Computed properties of Sr4OSe3 (P4/mmm)

This crystal was derived from Sr4SSe3 (P4/mmm) by replacing S by O.

How was it computed?
Structure relaxed by r2SCAN in our DFT code. Also run on that structure: G0W0@HSE06 (VASP). Relaxed separately: PBEsol (our DFT code).

Computing times, on virtual CPUs of a shared Intel Xeon server
Method | k-points | One run
r2SCAN (our DFT code) | 6×6×2 | 67 s on 1 CPU
PBEsol (our DFT code) | 6×6×2 | 41 s on 1 CPU
r2SCAN+D3(BJ) (our DFT code) | 6×6×2 | 40 s on 1 CPU
HSE06 (VASP) | 4×4×1 | not given
DSH (VASP) | 4×4×1 | not given
G0W0@HSE06 (VASP) | 3×3×1 | not given
evGW0@PBEsol (VASP) | 3×3×1 | not given
One run is the wall time to compute the 8-atom cell from scratch, at fixed geometry with those k-points, plus any analysis of its bands, orbitals and charges, which differs between methods. One run of DSH (VASP) leaves out the run for its permittivity.

A machine-learned potential finds that this structure, once disturbed, distorts and gains at least 47 meV per atom. The G0W0@HSE06 gap is rough, as its basis and k-mesh aren't fully converged.

Where are the atoms?
The crystal is tetragonal (P4/mmm). Its primitive cell in POSCAR format:
Sr4OSe3
1.0
4.3232 0 0
0 4.3232 0
0 0 11.9679
O Se Sr
1 3 4
Direct
0.5 0.5 0.5
0.5 0.5 0
0 0 0.2573
0 0 0.7427
0 0 0
0 0 0.5
0.5 0.5 0.2815
0.5 0.5 0.7185

What does the calculation predict?
Property | r2SCAN | G0W0@HSE06 | PBEsol
Band gap (eV) | 2.15 | 3.62 | 1.57
Formation energy (eV/atom) | −2.351 | n/a | −2.095
Volume per atom (Å³) | 27.96 | n/a | 27.01
Bulk modulus (GPa) | n/a | n/a | 48
Harmonic-mean electron mass (m_e) | 0.452 | n/a | 0.421
Harmonic-mean hole mass (m_e) | 0.54 | n/a | 0.46

In r2SCAN the gap is direct; the valence edge is mainly Se p; the conduction edge is mainly Sr d. The self-consistent evGW0@PBEsol in the program VASP gives a band gap of 3.37 eV.

What is known of its stability?
At 0 K, r2SCAN finds it unstable, with imaginary vibration at the zone centre (down to 134i cm⁻¹).